Relaxed structures from a DFT study of Cl on P's site in BP (F-43m)

They can include metastable forms, forms that only their symmetry keeps from distorting, and reference structures, such as a clean host or a free molecule. Many lattices were held, and may come from another functional.

A supercell with the defect (32 B, 1 Cl and 31 P atoms, charge +2), relaxed in r2SCAN:
64
Lattice="0 9.0641 0 -9.0641 0 0 0 0 9.0641" pbc="T T T"
B -4.524 0.002 0.002
B -2.275 2.264 0.002
B -9.062 4.541 0.002
B -6.8 6.79 0.002
Cl -7.931 1.133 1.133
P -3.399 1.133 1.133
P -1.154 3.42 1.116
P -7.931 5.665 1.133
P -3.399 5.665 1.133
P -5.644 7.91 1.116
P -5.644 3.42 1.15
P -1.154 7.91 1.15
B -2.275 0.002 2.264
B -4.524 2.264 2.264
B -6.8 4.541 2.264
B -2.275 4.541 2.276
B -9.062 6.79 2.264
B -4.523 6.789 2.276
B -0.129 2.395 2.395
B -6.669 8.935 2.395
P -1.154 1.116 3.42
P -5.644 1.15 3.42
P -7.914 3.42 3.42
P -3.401 3.403 3.403
P -5.662 5.663 3.403
P -1.137 5.667 3.403
P -7.948 7.91 3.42
P -3.397 7.927 3.403
B -9.062 0.002 4.541
B -6.8 2.264 4.541
B -2.275 2.275 4.541
B -4.531 4.533 4.533
B -0.01 4.541 4.541
B -6.789 6.789 4.541
B -2.267 6.797 4.533
B -4.523 9.055 4.541
P -7.931 1.133 5.665
P -3.399 1.133 5.665
P -5.662 3.403 5.663
P -1.137 3.403 5.667
P -7.931 5.665 5.665
P -3.399 5.665 5.665
P -5.662 7.927 5.667
P -1.137 7.927 5.663
B -6.8 0.002 6.79
B -9.062 2.264 6.79
B -4.523 2.275 6.789
B -6.789 4.541 6.789
B -2.267 4.533 6.797
B -4.531 6.797 6.797
B -0.01 6.789 6.789
B -2.275 9.055 6.789
P -5.644 1.116 7.91
P -1.154 1.15 7.91
P -7.948 3.42 7.91
P -3.397 3.403 7.928
P -5.662 5.667 7.928
P -1.137 5.663 7.928
P -7.914 7.91 7.91
P -3.401 7.927 7.928
B -6.669 2.395 8.935
B -0.13 8.935 8.935
B -4.523 4.541 9.055
B -2.275 6.789 9.055

A supercell with the defect (108 B, 1 Cl and 107 P atoms, charge +2), relaxed in r2SCAN:
216
Lattice="0 13.5962 0 -13.5962 0 0 0 0 13.5962" pbc="T T T"
B -9.051 0.003 0.003
B -2.278 2.263 0.003
B -13.593 4.545 0.003
B -4.533 4.534 0
B -2.268 6.8 0
B -9.062 9.063 0
B -11.333 11.318 0.003
B -6.796 11.329 0
Cl -12.463 1.133 1.133
P -7.92 1.133 1.133
P -3.41 1.133 1.133
P -10.172 3.424 1.149
P -5.665 3.401 1.133
P -1.158 3.424 1.117
P -12.463 5.676 1.133
P -7.924 5.672 1.135
P -3.406 5.672 1.131
P -10.195 7.931 1.133
P -5.665 7.931 1.133
P -1.136 7.931 1.133
P -12.463 10.186 1.133
P -7.924 10.19 1.131
P -3.406 10.19 1.135
P -10.172 12.438 1.117
P -1.158 12.438 1.149
P -5.665 12.461 1.133
B -2.278 0.003 2.263
B -9.051 2.263 2.263
B -4.536 2.268 2.268
B -11.333 4.545 2.263
B -6.796 4.534 2.265
B -2.281 4.548 2.278
B -9.062 6.8 2.265
B -4.535 6.801 2.268
B -0.002 6.802 2.268
B -11.328 9.06 2.268
B -6.795 9.062 2.268
B -2.268 9.063 2.265
B -13.593 11.318 2.263
B -9.049 11.315 2.278
B -4.533 11.329 2.265
B -6.794 13.594 2.268
B -0.139 2.405 2.405
B -11.191 13.458 2.405
P -10.172 1.149 3.424
P -5.665 1.133 3.402
P -1.158 1.117 3.424
P -12.448 3.424 3.424
P -7.926 3.403 3.403
P -3.408 3.402 3.403
P -10.193 5.67 3.403
P -5.666 5.667 3.401
P -1.137 5.674 3.403
P -12.463 7.931 3.402
P -7.929 7.93 3.401
P -3.401 7.932 3.401
P -10.194 10.188 3.403
P -5.664 10.195 3.401
P -1.137 10.192 3.403
P -12.479 12.438 3.424
P -7.922 12.46 3.403
P -3.404 12.459 3.403
B -13.593 0.003 4.544
B -4.533 0.001 4.534
B -11.333 2.263 4.544
B -6.796 2.266 4.534
B -2.281 2.279 4.547
B -9.063 4.533 4.533
B -4.536 4.536 4.535
B -0.012 4.548 4.547
B -11.33 6.8 4.534
B -6.798 6.799 4.533
B -2.269 6.802 4.535
B -9.06 9.061 4.535
B -4.532 9.064 4.533
B 0.001 9.063 4.534
B -11.318 11.315 4.547
B -6.794 11.327 4.535
B -2.267 11.33 4.533
B -9.049 13.584 4.547
P -12.463 1.133 5.676
P -7.924 1.135 5.672
P -3.406 1.131 5.672
P -10.193 3.403 5.67
P -5.666 3.401 5.667
P -1.137 3.402 5.674
P -12.462 5.672 5.672
P -7.93 5.666 5.667
P -3.401 5.667 5.667
P -10.195 7.93 5.667
P -5.665 7.931 5.667
P -1.135 7.932 5.667
P -12.465 10.19 5.672
P -7.929 10.195 5.667
P -3.401 10.195 5.667
P -10.194 12.46 5.674
P -5.664 12.461 5.667
P -1.137 12.459 5.67
B -2.268 0.001 6.8
B -9.062 2.266 6.8
B -4.535 2.269 6.801
B -0.002 2.268 6.802
B -11.33 4.534 6.8
B -6.798 4.534 6.798
B -2.269 4.536 6.802
B -9.062 6.799 6.798
B -4.533 6.799 6.799
B -0.002 6.801 6.801
B -11.327 9.062 6.801
B -6.797 9.063 6.799
B -2.267 9.064 6.798
B -9.06 11.327 6.802
B -4.532 11.329 6.798
B 0.001 11.329 6.8
B -11.328 13.594 6.802
B -6.795 13.594 6.801
P -10.195 1.133 7.931
P -5.665 1.133 7.931
P -1.136 1.133 7.931
P -12.463 3.401 7.931
P -7.929 3.401 7.93
P -3.401 3.401 7.932
P -10.195 5.667 7.93
P -5.665 5.666 7.931
P -1.135 5.667 7.932
P -12.463 7.931 7.931
P -7.93 7.931 7.931
P -3.4 7.931 7.931
P -10.195 10.195 7.932
P -5.665 10.196 7.931
P -1.135 10.195 7.93
P -12.463 12.461 7.931
P -7.929 12.461 7.932
P -3.401 12.461 7.93
B -9.062 0.001 9.062
B -11.328 2.268 9.06
B -6.795 2.269 9.061
B -2.268 2.266 9.062
B -9.06 4.536 9.06
B -4.532 4.534 9.064
B 0.001 4.534 9.062
B -11.327 6.801 9.061
B -6.797 6.799 9.063
B -2.267 6.799 9.064
B -9.062 9.064 9.064
B -4.533 9.063 9.063
B -0.002 9.062 9.061
B -11.33 11.329 9.062
B -6.798 11.329 9.064
B -2.269 11.327 9.06
B -4.535 13.594 9.061
B -0.002 13.594 9.06
P -12.463 1.133 10.186
P -7.924 1.131 10.19
P -3.406 1.135 10.19
P -10.194 3.402 10.188
P -5.664 3.401 10.195
P -1.137 3.403 10.192
P -12.465 5.672 10.19
P -7.929 5.667 10.195
P -3.401 5.666 10.196
P -10.195 7.932 10.195
P -5.665 7.931 10.196
P -1.135 7.93 10.195
P -12.462 10.19 10.19
P -7.93 10.195 10.196
P -3.401 10.195 10.195
P -10.193 12.459 10.192
P -5.666 12.461 10.195
P -1.137 12.46 10.188
B -11.333 0.003 11.317
B -6.796 0.001 11.328
B -13.593 2.263 11.317
B -9.049 2.279 11.315
B -4.533 2.266 11.328
B -11.318 4.548 11.315
B -6.794 4.536 11.327
B -2.267 4.533 11.329
B -9.06 6.802 11.327
B -4.532 6.799 11.328
B 0.001 6.8 11.328
B -11.33 9.063 11.328
B -6.798 9.064 11.328
B -2.269 9.061 11.327
B -9.063 11.33 11.329
B -4.536 11.327 11.327
B -0.012 11.315 11.315
B -2.281 13.584 11.315
P -10.172 1.117 12.439
P -1.158 1.149 12.439
P -12.479 3.424 12.439
P -12.448 12.438 12.439
P -5.665 1.133 12.461
P -7.922 3.402 12.46
P -3.404 3.403 12.459
P -10.194 5.674 12.46
P -5.664 5.667 12.461
P -1.137 5.67 12.459
P -12.463 7.931 12.461
P -7.929 7.932 12.461
P -3.401 7.93 12.461
P -10.193 10.192 12.459
P -5.666 10.195 12.461
P -1.137 10.188 12.46
P -7.926 12.459 12.459
P -3.408 12.46 12.46
B -11.191 2.405 13.457
B -0.139 13.458 13.457
B -6.794 2.268 13.594
B -9.049 4.548 13.584
B -11.328 6.802 13.594
B -6.795 6.801 13.593
B -4.535 9.062 13.593
B -0.002 9.06 13.594
B -2.281 11.315 13.584
B -4.536 13.594 13.594

A supercell with the defect (32 B, 1 Cl and 31 P atoms, charge +2), relaxed in HSE06 with r2SCAN's correction to the forces for the k-mesh:
64
Lattice="0 9.0329 0 -9.0329 0 0 0 0 9.0329" pbc="T T T"
B -4.506 0.003 0
B -2.266 2.258 0
B -9.03 4.527 0
B -6.775 6.767 0
Cl -7.905 1.128 1.13
P -3.389 1.128 1.13
P -5.626 3.407 1.149
P -1.151 3.407 1.111
P -7.905 5.644 1.13
P -3.389 5.644 1.13
P -5.626 7.882 1.111
P -1.151 7.882 1.149
B -2.266 0.003 2.255
B -4.506 2.258 2.255
B -6.775 4.527 2.255
B -2.265 4.526 2.266
B -9.03 6.767 2.255
B -4.507 6.768 2.266
B -0.115 2.376 2.373
B -6.657 8.918 2.373
P -5.626 1.147 3.409
P -1.151 1.109 3.409
P -7.886 3.407 3.409
P -3.39 3.39 3.392
P -5.643 5.643 3.392
P -1.134 5.646 3.392
P -7.924 7.882 3.409
P -3.387 7.899 3.392
B -9.03 0.003 4.524
B -6.775 2.258 4.524
B -2.265 2.269 4.523
B -4.514 4.519 4.516
B -0.008 4.526 4.523
B -6.764 6.768 4.523
B -2.258 6.775 4.516
B -4.507 9.025 4.523
P -7.905 1.128 5.647
P -3.389 1.128 5.647
P -5.643 3.39 5.646
P -1.134 3.39 5.648
P -7.905 5.644 5.647
P -3.389 5.644 5.647
P -5.643 7.899 5.648
P -1.134 7.899 5.646
B -6.775 0.003 6.764
B -9.03 2.258 6.764
B -4.507 2.269 6.766
B -6.764 4.526 6.766
B -2.258 4.519 6.772
B -4.514 6.775 6.772
B -0.008 6.768 6.766
B -2.265 9.025 6.766
P -5.626 1.109 7.885
P -1.151 1.147 7.885
P -7.924 3.407 7.885
P -3.387 3.39 7.902
P -5.643 5.646 7.902
P -1.134 5.643 7.902
P -7.886 7.882 7.885
P -3.39 7.899 7.902
B -6.657 2.376 8.916
B -0.115 8.918 8.916
B -4.507 4.526 9.022
B -2.265 6.768 9.022

A supercell with the defect (32 B, 1 Cl and 31 P atoms, charge +2), relaxed in PBEsol with r2SCAN's correction to the forces for the k-mesh:
64
Lattice="0 9.0421 0 -9.0421 0 0 0 0 9.0421" pbc="T T T"
B -4.51 0.003 0
B -2.269 2.26 0
B -9.039 4.532 0
B -6.782 6.773 0
Cl -7.913 1.129 1.131
P -3.392 1.129 1.132
P -1.151 3.408 1.112
P -7.913 5.65 1.132
P -3.392 5.65 1.132
P -5.634 7.892 1.112
P -5.633 3.409 1.151
P -1.151 7.891 1.152
B -2.269 0.002 2.258
B -4.51 2.26 2.258
B -6.782 4.532 2.258
B -2.266 4.529 2.269
B -9.04 6.773 2.258
B -4.513 6.776 2.269
B -0.109 2.371 2.369
B -6.671 8.933 2.369
P -5.634 1.148 3.411
P -1.151 1.109 3.412
P -7.894 3.408 3.411
P -3.393 3.393 3.396
P -5.649 5.649 3.396
P -1.135 5.651 3.396
P -7.933 7.891 3.412
P -3.392 7.907 3.396
B -9.04 0.002 4.53
B -6.782 2.26 4.529
B -2.266 2.272 4.527
B -4.518 4.524 4.521
B -0.008 4.529 4.527
B -6.77 6.776 4.527
B -2.26 6.782 4.521
B -4.513 9.034 4.527
P -7.913 1.129 5.653
P -3.392 1.128 5.653
P -5.649 3.393 5.651
P -1.135 3.393 5.654
P -3.392 5.65 5.653
P -7.914 5.65 5.653
P -5.649 7.907 5.654
P -1.136 7.907 5.652
B -6.782 0.003 6.771
B -9.039 2.26 6.771
B -4.512 2.272 6.772
B -6.77 4.53 6.772
B -2.26 4.524 6.779
B -4.518 6.782 6.779
B -0.008 6.776 6.774
B -2.266 9.034 6.774
P -5.633 1.109 7.893
P -1.151 1.148 7.895
P -7.933 3.409 7.893
P -3.391 3.393 7.909
P -1.135 5.649 7.91
P -5.649 5.651 7.909
P -7.894 7.892 7.895
P -3.393 7.907 7.91
B -6.668 2.375 8.928
B -0.109 8.933 8.932
B -4.512 4.53 9.031
B -2.266 6.776 9.031
